CdWSe4 (P2/c)

CdWSe4 was modelled from MgWO4 (P2/c) by replacing O by Se, then replacing Mg by Cd.

VASP relaxed the cell in PBEsol, with PBE PAW potentials (Se, Cd, W_sv), a 500 eV cutoff, Gaussian smearing of 0.1 eV. That geometry also served for r2SCAN (VASP) and v2-sregTM (VASP). A copy was also relaxed with the machine-learned potential PET-OMat-S.

Computing times, on virtual CPUs of a shared Intel Xeon server
Method | k-points | One run
PBEsol (VASP) | 6×5×5 | 2.8 min on 6 CPUs
r2SCAN (VASP) | 6×5×5 | 6.5 min on 8 CPUs
v2-sregTM (VASP) | 6×5×5 | 3.5 min on 4 CPUs
HSEsol (VASP) | 3×3×3 | 11 min on 16 CPUs
HSE06 (VASP) | 3×3×3 | 16 min on 16 CPUs
PET-OMat-S | n/a | under 1 s on 1 CPU
One run is the wall time to compute the 12-atom cell from scratch, at fixed geometry with those k-points, plus any analysis of its bands, orbitals and charges, which differs between methods.

A machine-learned potential finds that this structure, once disturbed, distorts and gains at least 10 meV per atom. v2-sregTM is a simplified and regularised form of Tao and Mo's meta-GGA. The density of states is a broadened average over interpolated bands, and can be 20% or more from the value at the Fermi level itself.

Formation energy (eV/atom): PBEsol gives −0.188, PET-OMat-S gives −0.220
Volume per atom (Å³): PBEsol gives 24.05, PET-OMat-S gives 25.75
Density of states within 0.4 eV of E_F (states/eV per atom): PBEsol gives 0.34, r2SCAN gives 0.25, v2-sregTM gives 0.28

It has no band gap in PBEsol, and the states at the Fermi level are mainly Se p and W d.

At 0 K, PET-OMat-S finds almost no stiffness against one strain.

data_CdWSe4
_symmetry_space_group_name_H-M 'P2/c'
_symmetry_Int_Tables_number 13
_cell_length_a 5.933
_cell_length_b 7.734
_cell_length_c 6.293
_cell_angle_alpha 90
_cell_angle_beta 91.78
_cell_angle_gamma 90
loop_
_atom_site_label
_atom_site_fract_x
_atom_site_fract_y
_atom_site_fract_z
Se1 0.2377 0.1218 0.1134
Se2 0.2754 0.5813 0.0583
Cd1 0 0.1953 0.75
W1 0.5 0.3263 0.25